Ba2NiLi3Si2 (P3m1)

This crystal was derived from Ba2NiCu3Si2 (P3m1) by replacing Cu by Li.

How was it computed?
Structure relaxed by r2SCAN in a DFT program. Relaxed separately: PBEsol and the machine-learned potential MACE-MPA-0.

Computing times, on virtual CPUs of a shared AMD EPYC server
Method | k-points | One run
r2SCAN | 11×11×4 | 74 s on 1 CPU
PBEsol | 11×11×4 | 50 s on 1 CPU
r2SCAN+rVV10 | 11×11×4 | 40 s on 1 CPU
MACE-MPA-0 | n/a | under 1 s on 1 CPU
PBEsol+DMFT (w2dynamics) | 10×10×4 | not given
One run is the wall time to compute the 8-atom cell from scratch, at fixed geometry with those k-points, plus any analysis of its bands, orbitals and charges, which differs between methods. DMFT's k-points and times are for primitive cells, which can have fewer atoms, and one run covers its bands and all the iterations of its loop.

The properties listed below are for a state with no moment on Ni. The density of states is a broadened average over interpolated bands, and can be 20% or more from the value at the Fermi level itself.

Where are the atoms?
data_Ba2NiLi3Si2
_symmetry_space_group_name_H-M 'P3m1'
_symmetry_Int_Tables_number 156
_cell_length_a 4.359
_cell_length_b 4.359
_cell_length_c 10.962
_cell_angle_alpha 90
_cell_angle_beta 90
_cell_angle_gamma 120
loop_
_atom_site_label
_atom_site_fract_x
_atom_site_fract_y
_atom_site_fract_z
Si1 0.6667 0.3333 0.2586
Si2 0.6667 0.3333 0.7534
Ni1 0 0 0.2744
Li1 0 0 0.714
Li2 0.3333 0.6667 0.2165
Li3 0.3333 0.6667 0.7776
Ba1 0 0 0.998
Ba2 0.3333 0.6667 0.4876

What is known of its stability?
At 0 K, PBEsol finds no imaginary vibration at the zone centre.

What does the calculation predict?
Property | Method and value
Formation energy (eV/atom) | r2SCAN gives −0.286, PBEsol gives −0.272, MACE-MPA-0 gives −0.266
Volume per atom (Å³) | r2SCAN gives 22.55, PBEsol gives 21.73, MACE-MPA-0 gives 23.20
Bulk modulus (GPa) | r2SCAN gives 39, PBEsol gives 39, MACE-MPA-0 gives 39
Density of states at E_F (states/eV per atom) | r2SCAN gives 0.40, PBEsol gives 0.46
Shear modulus (GPa) | r2SCAN gives 16, PBEsol gives 16, MACE-MPA-0 gives 17

It has no band gap in r2SCAN, and the states at the Fermi level are mainly Si p and Ni d. Dynamical mean-field theory (PBEsol+DMFT in w2dynamics; U = 8.5 eV and J = 0.93 eV on Ni d) describes the paramagnet at 600 K. Such results depend on U and J. The paramagnet is a Fermi liquid. It has a mass enhancement of 1.2 and no large unscreened d moment.